Relaxed structures: RbGaH2

In RbGaH2, one Rb atom in 16 was replaced by Sr, Cs or Ba. All runs used one cell of 64 atoms, in which the atoms and the lattice relaxed.

RbGaH2 (Pnma), relaxed in r2SCAN (our DFT code):
{"group": "Pnma", "cell": {"a": 7.476, "b": 4.485, "c": 9.47}, "sites": [["Ga", "4c", 0.0629, 0.75, 0.5341], ["H", "4c", 0.1008, 0.75, 0.7054], ["H", "4c", 0.2246, 0.25, 0.9819], ["Rb", "4c", 0.1235, 0.75, 0.1748]]}

RbGaH2 (Pnma), relaxed in PBEsol (our DFT code):
{"group": "Pnma", "cell": {"a": 7.419, "b": 4.461, "c": 9.286}, "sites": [["Ga", "4c", 0.0627, 0.75, 0.5349], ["H", "4c", 0.1018, 0.75, 0.7102], ["H", "4c", 0.2225, 0.25, 0.9812], ["Rb", "4c", 0.1253, 0.75, 0.1738]]}

RbGaH2 (Pnma), relaxed in r2SCAN+SOC (our DFT code):
{"group": "Pnma", "cell": {"a": 7.475, "b": 4.484, "c": 9.472}, "sites": [["Ga", "4c", 0.063, 0.75, 0.534], ["H", "4c", 0.1009, 0.75, 0.7053], ["H", "4c", 0.2246, 0.25, 0.9819], ["Rb", "4c", 0.1234, 0.75, 0.1748]]}

RbGaH2 (Pnma), relaxed in HSE06 (VASP):
{"group": "Pnma", "cell": {"a": 7.513, "b": 4.504, "c": 9.58}, "sites": [["Ga", "4c", 0.0635, 0.75, 0.5342], ["H", "4c", 0.0998, 0.75, 0.7046], ["H", "4c", 0.2235, 0.25, 0.9833], ["Rb", "4c", 0.1235, 0.75, 0.1753]]}

Sr substituting for Rb in RbGaH2 (Pnma), 1 in 16, relaxed in r2SCAN (our DFT code):
64
Lattice="-7.4579 9.1145 -0.071 -7.4579 -9.1145 -0.071 7.548 0 9.3697" pbc="T T T"
H -5.711 -1.083 -0.05
H -5.711 3.361 -0.05
H -5.768 -5.671 0.148
H -13.226 -1.165 0.077
Ga -10.706 -3.424 0.18
Ga -10.734 1.139 0.242
Ga -3.201 1.139 0.199
Ga -3.248 -3.412 0.251
Rb -8.339 -5.678 1.526
Rb -8.408 -1.119 1.519
Rb -8.408 3.398 1.519
Rb -0.881 -1.158 1.597
H -10.468 -3.481 1.812
H -2.787 1.139 1.776
H -3.01 -3.355 1.883
H -10.447 1.139 1.862
H -6.768 -3.303 2.685
H -6.761 1.139 2.682
H -6.768 5.582 2.685
H 0.917 1.139 2.761
Rb -4.645 -5.649 3.039
Rb -4.666 -1.112 2.955
Rb -4.666 3.391 2.955
Rb -4.645 7.928 3.039
Ga -7.064 -3.38 4.304
Ga -7.025 1.139 4.305
Ga 0.394 -3.456 4.375
H -1.974 -1.064 4.431
Ga 0.59 1.139 4.377
H -1.974 3.343 4.431
H -2.153 -5.922 4.644
H -9.611 -0.914 4.573
H -5.48 -3.282 4.807
H -5.442 1.139 4.793
H -5.48 5.56 4.807
H 2.193 1.139 4.943
Ga -7.976 -1.088 4.951
Ga -0.394 -1.126 4.966
Ga -7.976 3.367 4.951
Ga -0.394 3.404 4.966
Rb -2.785 -3.345 6.19
Rb -2.709 1.139 6.249
Rb -2.785 5.624 6.19
Sr -2.543 -7.975 6.356
H -0.716 -1.132 6.582
H -8.282 -0.958 6.584
H -0.716 3.411 6.582
H -0.824 -5.878 6.655
H -4.159 -5.826 7.196
H -4.383 -1.127 7.337
H 3.299 -1.01 7.267
H -4.383 3.406 7.337
Rb 0.999 -3.42 7.712
Rb -6.318 1.139 7.668
Rb 0.989 1.139 7.699
Rb 0.999 5.699 7.712
Ga 3.452 -1.126 8.92
H 5.886 1.139 8.883
Ga 3.452 3.405 8.92
Ga -4.087 -1.145 8.96
Ga -4.087 3.424 8.96
H -1.558 -3.402 9.106
H -1.593 1.139 9.122
H -1.558 5.681 9.106

Sr substituting for Rb in RbGaH2 (Pnma), 1 in 16, relaxed in PBEsol (our DFT code):
64
Lattice="-7.4039 9.0462 -0.0717 -7.4039 -9.0462 -0.0717 7.4958 0 9.2045" pbc="T T T"
H -5.682 -1.073 -0.049
H -5.682 3.334 -0.049
H -13.15 -1.158 0.079
H -5.746 -5.627 0.151
Ga -10.627 -3.397 0.184
Ga -10.659 1.131 0.242
Ga -3.175 1.131 0.207
Ga -3.223 -3.388 0.256
Rb -8.29 -5.633 1.485
Rb -8.361 -1.105 1.486
Rb -8.361 3.366 1.486
Rb -0.886 -1.152 1.557
H -10.381 -3.456 1.82
H -2.747 1.131 1.788
H -2.977 -3.328 1.892
H -10.361 1.131 1.867
H -6.708 -3.272 2.598
H -6.701 1.131 2.592
H -6.708 5.534 2.598
H 0.919 1.131 2.662
Rb -4.641 -1.105 2.909
Rb -4.641 3.367 2.909
Rb -4.621 -5.612 2.999
Rb -4.621 7.874 2.999
Ga -7.01 -3.356 4.222
Ga -6.972 1.131 4.22
Ga 0.394 -3.428 4.294
H -1.98 -1.063 4.342
Ga 0.581 1.131 4.282
H -1.98 3.324 4.342
H -9.556 -0.902 4.481
H -2.152 -5.883 4.552
H -5.42 -3.256 4.73
H -5.384 1.131 4.715
H -5.42 5.518 4.73
Ga -7.917 -1.083 4.869
Ga -0.394 -1.116 4.881
H 2.185 1.131 4.858
Ga -7.917 3.345 4.869
Ga -0.394 3.377 4.881
Rb -2.749 -3.323 6.074
Rb -2.681 1.131 6.128
Rb -2.749 5.585 6.074
Sr -2.511 -7.915 6.232
H -0.722 -1.121 6.503
H -8.243 -0.939 6.505
H -0.722 3.383 6.503
H -0.839 -5.846 6.577
H -4.127 -5.788 7.023
H 3.277 -0.996 7.095
H -4.359 -1.121 7.165
H -4.359 3.382 7.165
Rb -6.269 1.131 7.539
Rb 1.007 -3.389 7.588
Rb 1.008 1.131 7.561
Rb 1.007 5.65 7.588
H 5.863 1.131 8.715
Ga -4.057 -1.136 8.794
Ga 3.435 -1.118 8.752
Ga -4.057 3.398 8.794
Ga 3.435 3.379 8.752
H -1.526 -3.371 8.938
H -1.565 1.131 8.947
H -1.526 5.633 8.938

Sr substituting for Rb in RbGaH2 (Pnma), 1 in 16, relaxed in HSE06 (VASP):
64
Lattice="-7.511 9.1478 -0.0827 -7.511 -9.1478 -0.0827 7.6151 0 9.5028" pbc="T T T"
H -5.82 -5.691 0.135
H -13.331 -1.17 0.052
Ga -10.777 -3.436 0.17
Ga -10.806 1.143 0.229
Ga -3.21 1.143 0.2
Ga -3.266 -3.425 0.253
Rb -8.397 -5.69 1.546
Rb -8.47 -1.117 1.528
Rb -8.47 3.404 1.528
Rb -0.886 -1.17 1.629
H -10.557 -3.497 1.812
H -2.772 1.143 1.778
H -3.046 -3.364 1.895
H -10.522 1.143 1.858
H -6.822 -3.299 2.728
H -6.803 1.143 2.709
H -6.822 5.586 2.728
H 0.92 1.143 2.804
Rb -4.696 -1.123 2.984
Rb -4.696 3.41 2.984
Rb -4.675 -5.683 3.077
Rb -4.675 7.97 3.077
Ga -7.062 1.143 4.341
Ga 0.402 -3.473 4.438
Ga -7.109 -3.388 4.355
Ga 0.593 1.143 4.427
H -1.998 -1.077 4.498
H -1.998 3.364 4.498
H -9.687 -0.903 4.643
H -2.176 -5.958 4.726
H -5.469 1.143 4.832
H -5.515 -3.285 4.861
H -5.515 5.572 4.861
Ga -8.038 -1.087 5.006
Ga -0.404 -1.13 5.027
H 2.198 1.143 5
Ga -8.038 3.374 5.006
Ga -0.404 3.417 5.027
Rb -2.791 -3.355 6.283
Rb -2.712 1.143 6.335
Rb -2.791 5.642 6.283
Sr -2.524 -8.004 6.458
H -0.815 -5.923 6.733
H -0.712 -1.135 6.654
H -8.326 -0.937 6.65
H -0.712 3.422 6.654
H -4.137 -5.855 7.29
H -4.396 -1.132 7.441
H 3.374 -1.006 7.372
H -4.396 3.419 7.441
Rb -6.342 1.143 7.747
Rb 1.016 -3.436 7.807
Rb 1.022 1.143 7.773
Rb 1.016 5.723 7.807
Ga 3.491 -1.128 9.037
H 5.945 1.143 8.985
Ga 3.491 3.415 9.037
Ga -4.111 -1.15 9.075
Ga -4.111 3.437 9.075
H -1.547 -3.411 9.242
H -1.586 1.143 9.241
H -1.547 5.697 9.242
H 1.86 -1.086 9.406
H 1.86 3.373 9.406

Cs substituting for Rb in RbGaH2 (Pnma), 1 in 16, relaxed in r2SCAN (our DFT code):
64
Lattice="-7.5074 8.9768 0.0206 -7.5074 -8.9768 0.0206 7.4814 0 9.4849" pbc="T T T"
H -5.815 -5.621 0.172
H -13.323 -1.112 0.193
H -5.839 -1.142 0.234
H -5.839 3.387 0.234
Ga -3.29 -3.371 0.342
Ga -10.784 1.122 0.347
Ga -10.798 -3.362 0.363
Ga -3.318 1.122 0.363
Rb -8.458 -5.609 1.69
Rb -8.435 -1.13 1.687
Rb -0.951 -1.123 1.669
Rb -8.435 3.374 1.687
H -2.994 -3.385 1.962
H -10.501 -3.348 1.983
H -10.505 1.122 1.973
H -3.039 1.122 1.988
H -6.737 -3.399 2.819
H -6.747 1.122 2.822
H 0.689 1.122 2.785
H -6.737 5.643 2.819
Rb -4.698 -5.626 3.077
Rb -4.685 -1.135 3.121
Rb -4.685 3.38 3.121
Rb -4.698 7.87 3.077
Ga -7.012 -3.389 4.444
Ga 0.496 -3.344 4.423
Ga -7.031 1.122 4.444
Ga 0.423 1.122 4.412
H -2.022 -5.552 4.543
H -9.529 -1.181 4.563
H -2.084 -1.149 4.595
H -2.084 3.393 4.595
H -5.421 -3.416 4.931
H -5.443 1.122 4.94
H 2.012 1.122 4.872
H -5.421 5.66 4.931
Ga -7.947 -1.147 5.075
Ga -0.491 -1.124 5.073
Ga -7.947 3.391 5.075
Ga -0.491 3.369 5.073
Cs -2.885 -7.855 6.385
Rb -2.829 -3.373 6.435
Rb -2.839 1.122 6.421
Rb -2.829 5.618 6.435
H -0.737 -5.579 6.676
H -8.244 -1.154 6.697
H -0.763 -1.122 6.699
H -0.763 3.367 6.699
H 2.917 -1.15 7.593
H -4.525 -1.123 7.565
H -4.525 3.367 7.565
H 2.917 3.395 7.593
Rb 0.911 -3.368 7.84
Rb 0.896 1.122 7.844
Rb 0.911 5.612 7.84
Rb -6.604 1.122 7.852
Ga -4.249 -1.119 9.189
Ga 3.225 -1.132 9.21
Ga -4.249 3.364 9.189
Ga 3.225 3.376 9.21
H -1.73 -3.375 9.34
H -1.713 1.122 9.342
H -1.73 5.62 9.34
H 5.756 1.122 9.361

Cs substituting for Rb in RbGaH2 (Pnma), 1 in 16, relaxed in PBEsol (our DFT code):
64
Lattice="-7.4311 8.9339 0.019 -7.4311 -8.9339 0.019 7.4069 0 9.3257" pbc="T T T"
H -5.776 -5.594 0.173
H -13.207 -1.107 0.192
H -5.799 -1.137 0.233
H -5.799 3.37 0.233
Ga -3.257 -3.354 0.342
Ga -10.675 1.117 0.345
Ga -10.688 -3.346 0.361
Ga -3.284 1.117 0.362
Rb -0.954 -1.118 1.639
Rb -8.386 -5.583 1.658
Rb -8.363 -1.124 1.655
Rb -8.363 3.358 1.655
H -2.96 -3.368 1.969
H -10.391 -3.332 1.988
H -10.394 1.117 1.977
H -3.004 1.117 1.993
H -6.665 -3.38 2.729
H -6.676 1.117 2.734
H 0.688 1.117 2.698
H -6.665 5.614 2.729
Rb -4.663 -5.598 3.025
Rb -4.663 7.831 3.025
Rb -4.651 -1.129 3.069
Rb -4.651 3.362 3.069
Ga 0.489 -3.33 4.341
Ga 0.423 1.117 4.331
Ga -6.942 -3.371 4.36
Ga -6.963 1.117 4.362
H -2.026 -5.53 4.465
H -9.457 -1.171 4.484
H -2.081 -1.14 4.512
H -2.081 3.374 4.512
H 2.02 1.117 4.795
H -5.346 -3.396 4.851
H -5.369 1.117 4.862
H -5.346 5.63 4.851
Ga -7.868 -1.14 4.997
Ga -0.482 -1.119 4.996
Ga -7.868 3.373 4.997
Ga -0.482 3.352 4.996
Cs -2.835 -7.817 6.283
Rb -2.787 -3.356 6.323
Rb -2.795 1.117 6.31
Rb -2.787 5.59 6.323
H -0.737 -5.555 6.606
H -8.168 -1.145 6.625
H -0.757 -1.117 6.627
H -0.757 3.35 6.627
H -4.483 -1.117 7.394
H 2.886 -1.142 7.422
H -4.483 3.351 7.394
H 2.886 3.375 7.422
Rb 0.916 -3.352 7.709
Rb -6.522 1.117 7.721
Rb 0.904 1.117 7.712
Rb 0.916 5.585 7.709
Ga -4.203 -1.114 9.024
Ga 3.196 -1.126 9.045
Ga -4.203 3.348 9.024
Ga 3.196 3.359 9.045
H -1.689 -3.359 9.177
H -1.672 1.117 9.178
H 5.721 1.117 9.196
H -1.689 5.593 9.177

Cs substituting for Rb in RbGaH2 (Pnma), 1 in 16, relaxed in HSE06 (VASP):
64
Lattice="-7.5568 9.0153 0.0173 -7.5568 -9.0153 0.0173 7.535 0 9.5894" pbc="T T T"
H -5.859 -5.645 0.166
H -13.416 -1.117 0.183
H -5.882 -1.147 0.228
H -5.882 3.4 0.228
Ga -3.307 -3.384 0.343
Ga -10.851 1.127 0.345
Ga -10.864 -3.377 0.361
Ga -3.335 1.127 0.362
Rb -8.51 -5.634 1.705
Rb -8.487 -1.135 1.704
Rb -0.953 -1.128 1.688
Rb -8.487 3.389 1.704
H -10.57 -3.363 1.99
H -3.013 -3.399 1.973
H -10.576 1.127 1.981
H -3.06 1.127 1.996
H 0.694 1.127 2.823
H -6.781 -3.414 2.854
H -6.792 1.127 2.859
H -6.781 5.668 2.854
Rb -4.725 -5.648 3.104
Rb -4.711 -1.139 3.149
Rb -4.711 3.393 3.149
Rb -4.725 7.902 3.104
Ga -7.052 -3.402 4.488
Ga 0.505 -3.359 4.471
Ga -7.072 1.127 4.491
Ga 0.434 1.127 4.46
H -2.04 -5.579 4.599
H -9.597 -1.182 4.616
H -2.101 -1.153 4.65
H -2.101 3.407 4.65
H 2.037 1.127 4.919
H -5.45 -3.43 4.973
H -5.472 1.127 4.985
H -5.45 5.684 4.973
Ga -8.002 -1.15 5.127
Ga -0.496 -1.129 5.127
Ga -8.002 3.404 5.127
Ga -0.496 3.383 5.127
Cs -2.902 -7.888 6.456
Rb -2.849 -3.387 6.503
Rb -2.859 1.127 6.489
Rb -2.849 5.64 6.503
H -0.741 -5.602 6.741
H -8.297 -1.159 6.758
H -0.764 -1.127 6.762
H -0.764 3.381 6.762
H 2.942 -1.154 7.681
H -4.549 -1.128 7.652
H -4.549 3.382 7.652
H 2.942 3.408 7.681
Rb 0.918 -3.382 7.922
Rb -6.644 1.127 7.932
Rb 0.9 1.127 7.929
Rb 0.918 5.636 7.922
Ga -4.277 -1.125 9.286
Ga 3.246 -1.136 9.308
Ga -4.277 3.378 9.286
Ga 3.246 3.39 9.308
H -1.731 -3.39 9.443
H -1.714 1.127 9.448
H -1.731 5.644 9.443
H 5.805 1.127 9.466

Ba substituting for Rb in RbGaH2 (Pnma), 1 in 16, relaxed in r2SCAN (our DFT code):
64
Lattice="-7.4624 9.1331 -0.0345 -7.4624 -9.1331 -0.0345 7.5061 0 9.3806" pbc="T T T"
H -13.233 -1.155 0.131
H -5.732 -1.104 0.05
H -5.732 3.387 0.05
H -5.771 -5.695 0.166
Ga -10.724 -3.424 0.238
Ga -3.242 1.142 0.231
Ga -3.261 -3.426 0.272
Ga -10.745 1.142 0.293
Rb -8.37 -5.701 1.576
Rb -8.417 -1.14 1.563
Rb -0.908 -1.149 1.611
Rb -8.417 3.424 1.563
H -2.884 1.142 1.826
H -10.465 -3.468 1.868
H -3.003 -3.382 1.902
H -10.462 1.142 1.919
H -6.762 -3.36 2.725
H -6.783 1.142 2.721
H -6.762 5.644 2.725
H 0.888 1.142 2.793
Rb -4.672 -5.653 3.028
Rb -4.679 -1.125 2.998
Rb -4.679 3.409 2.998
Rb -4.672 7.936 3.028
Ga -7.043 -3.408 4.347
Ga -7.05 1.142 4.342
Ga 0.419 -3.442 4.382
Ga 0.575 1.142 4.41
H -1.985 -1.065 4.469
H -1.985 3.348 4.469
H -2.135 -5.824 4.611
H -9.598 -1.026 4.577
H -5.457 -3.334 4.84
H -5.467 1.142 4.836
H -5.457 5.617 4.84
H 2.186 1.142 4.949
Ga -7.964 -1.13 4.979
Ga -0.405 -1.126 5.002
Ga -7.964 3.413 4.979
Ga -0.405 3.409 5.002
Rb -2.794 -3.344 6.26
Rb -2.74 1.142 6.304
Rb -2.794 5.628 6.26
Ba -2.673 -7.991 6.362
H -0.817 -5.819 6.645
H -0.725 -1.137 6.618
H -8.279 -1.031 6.611
H -0.725 3.42 6.618
H -4.304 -5.773 7.301
H 3.158 -1.076 7.336
H -4.427 -1.124 7.399
H -4.427 3.407 7.399
Rb 0.967 -3.433 7.747
Rb -6.375 1.142 7.724
Rb 0.967 5.717 7.747
Rb 0.918 1.142 7.784
Ga -4.133 -1.142 9.024
Ga 3.377 -1.147 8.984
H 5.829 1.142 8.993
Ga -4.133 3.425 9.024
Ga 3.377 3.43 8.984
H -1.621 -3.417 9.154
H -1.643 1.142 9.19
H -1.621 5.7 9.154

Ba substituting for Rb in RbGaH2 (Pnma), 1 in 16, relaxed in PBEsol (our DFT code):
64
Lattice="-7.4044 9.0671 -0.035 -7.4044 -9.0671 -0.035 7.4493 0 9.2099" pbc="T T T"
H -13.148 -1.15 0.138
H -5.699 -1.093 0.052
H -5.699 3.359 0.052
H -5.744 -5.65 0.173
Ga -10.639 -3.4 0.237
Ga -3.212 1.133 0.236
Ga -3.235 -3.4 0.272
Ga -10.664 1.133 0.295
Rb -8.314 -5.657 1.536
Rb -8.365 -1.129 1.526
Rb -8.365 3.395 1.526
Rb -0.909 -1.143 1.571
H -2.833 1.133 1.834
H -10.375 -3.447 1.872
H -2.97 -3.354 1.907
H -10.37 1.133 1.926
H -6.702 -3.328 2.635
H -6.725 1.133 2.632
H -6.702 5.595 2.635
H 0.898 1.133 2.697
Rb -4.653 -1.116 2.949
Rb -4.653 3.383 2.949
Rb -4.645 -5.613 2.988
Rb -4.645 7.879 2.988
Ga -6.99 -3.382 4.262
Ga 0.415 -3.418 4.297
Ga -6.998 1.133 4.258
Ga 0.571 1.133 4.318
H -1.988 -1.058 4.378
H -1.988 3.325 4.378
H -2.141 -5.791 4.525
H -9.545 -1.01 4.49
H -5.397 -3.306 4.759
H -5.409 1.133 4.757
H -5.397 5.573 4.759
Ga -7.905 -1.122 4.898
Ga -0.402 -1.117 4.915
H 2.186 1.133 4.868
Ga -7.905 3.389 4.898
Ga -0.402 3.384 4.915
Rb -2.761 -3.322 6.134
Rb -2.761 5.588 6.134
Ba -2.636 -7.934 6.232
Rb -2.707 1.133 6.18
H -0.728 -1.127 6.536
H -8.24 -1.01 6.532
H -0.728 3.394 6.536
H -0.836 -5.791 6.567
H -4.27 -5.744 7.121
H -4.404 -1.116 7.223
H 3.135 -1.057 7.156
H -4.404 3.383 7.223
Rb 0.974 -3.404 7.616
Rb -6.321 1.133 7.594
Rb 0.936 1.133 7.641
Rb 0.974 5.671 7.616
Ga 3.359 -1.136 8.809
H 5.802 1.133 8.808
Ga 3.359 3.403 8.809
Ga -4.1 -1.134 8.852
Ga -4.1 3.401 8.852
H -1.587 -3.39 8.978
H -1.614 1.133 9.012
H -1.587 5.657 8.978

Ba substituting for Rb in RbGaH2 (Pnma), 1 in 16, relaxed in r2SCAN+SOC (our DFT code):
64
Lattice="-7.4618 9.1321 -0.0337 -7.4618 -9.1321 -0.0337 7.5045 0 9.3804" pbc="T T T"
H -13.232 -1.155 0.133
H -5.731 -1.104 0.05
H -5.731 3.387 0.05
H -5.77 -5.694 0.167
Ga -10.723 -3.424 0.239
Ga -3.242 1.142 0.232
Ga -3.261 -3.425 0.272
Ga -10.744 1.142 0.294
Rb -8.369 -5.7 1.577
Rb -8.417 -1.141 1.564
Rb -0.907 -1.149 1.611
Rb -8.417 3.424 1.564
H -2.881 1.142 1.827
H -10.465 -3.467 1.869
H -3.003 -3.382 1.903
H -10.462 1.142 1.92
H -6.762 -3.36 2.727
H -6.784 1.142 2.722
H -6.762 5.643 2.727
H 0.888 1.142 2.794
Rb -4.672 -5.652 3.028
Rb -4.678 -1.125 2.998
Rb -4.678 3.408 2.998
Rb -4.672 7.935 3.028
Ga -7.043 -3.408 4.348
Ga -7.05 1.142 4.343
Ga 0.419 -3.442 4.382
Ga 0.574 1.142 4.411
H -1.985 -1.065 4.47
H -1.985 3.348 4.47
H -2.136 -5.823 4.611
H -9.598 -1.026 4.578
H -5.457 -3.333 4.841
H -5.468 1.142 4.837
H -5.457 5.616 4.841
Ga -7.964 -1.129 4.981
Ga -0.405 -1.126 5.003
H 2.186 1.142 4.95
Ga -7.964 3.412 4.981
Ga -0.405 3.409 5.003
Rb -2.795 -3.344 6.261
Rb -2.742 1.142 6.304
Rb -2.795 5.627 6.261
Ba -2.675 -7.991 6.363
H -0.817 -5.818 6.645
H -0.725 -1.137 6.618
H -8.279 -1.031 6.611
H -0.725 3.42 6.618
H -4.304 -5.773 7.303
H 3.158 -1.076 7.337
H -4.429 -1.124 7.401
H -4.429 3.407 7.401
Rb 0.966 -3.433 7.748
Rb -6.376 1.142 7.725
Rb 0.966 5.716 7.748
Rb 0.916 1.142 7.785
Ga -4.134 -1.141 9.025
Ga 3.376 -1.147 8.985
H 5.827 1.142 8.993
Ga -4.134 3.424 9.025
Ga 3.376 3.43 8.985
H -1.622 -3.417 9.155
H -1.644 1.142 9.192
H -1.622 5.7 9.155

Ba substituting for Rb in RbGaH2 (Pnma), 1 in 16, relaxed in HSE06 (VASP):
64
Lattice="-7.5088 9.1701 -0.0457 -7.5088 -9.1701 -0.0457 7.5662 0 9.5076" pbc="T T T"
H -5.771 -1.105 0.01
H -5.771 3.398 0.01
H -13.323 -1.161 0.11
H -5.814 -5.717 0.155
Ga -10.784 -3.439 0.225
Ga -3.246 1.146 0.226
Ga -3.275 -3.438 0.271
Ga -10.804 1.146 0.279
Rb -8.421 -5.717 1.594
Rb -0.912 -1.16 1.64
Rb -8.473 -1.141 1.573
Rb -8.473 3.433 1.573
H -2.872 1.146 1.825
H -10.544 -3.487 1.866
H -3.035 -3.391 1.912
H -10.527 1.146 1.913
H -6.813 -3.36 2.764
H -6.827 1.146 2.752
H 0.91 1.146 2.843
H -6.813 5.652 2.764
Rb -4.709 -1.132 3.02
Rb -4.709 3.425 3.02
Rb -4.698 -5.68 3.06
Rb -4.698 7.972 3.06
Ga 0.424 -3.461 4.441
Ga -7.084 -3.417 4.396
Ga -7.088 1.146 4.382
H -1.998 -1.069 4.531
Ga 0.593 1.146 4.467
H -1.998 3.361 4.531
H -9.673 -1.015 4.646
H -2.164 -5.863 4.692
H -5.487 -3.334 4.887
H -5.496 1.146 4.878
H -5.487 5.627 4.887
Ga -8.024 -1.128 5.035
H 2.211 1.146 5.019
Ga -8.024 3.421 5.035
Ga -0.407 -1.13 5.063
Ga -0.407 3.423 5.063
Rb -2.802 -3.353 6.343
Rb -2.802 5.645 6.343
Rb -2.742 1.146 6.382
Ba -2.662 -8.024 6.453
H -0.817 -5.865 6.723
H -0.719 -1.141 6.688
H -8.326 -1.013 6.677
H -0.719 3.433 6.688
H -4.285 -5.805 7.386
H 3.223 -1.073 7.432
H -4.438 -1.129 7.497
H -4.438 3.421 7.497
Rb 0.986 -3.449 7.837
Rb -6.392 1.146 7.803
Rb 0.986 5.742 7.837
Rb 0.942 1.146 7.864
Ga -4.152 -1.147 9.132
Ga 3.413 -1.148 9.092
H 5.887 1.146 9.089
Ga -4.152 3.439 9.132
Ga 3.413 3.441 9.092
H -1.607 -3.429 9.281
H -1.631 1.146 9.304
H -1.607 5.721 9.281
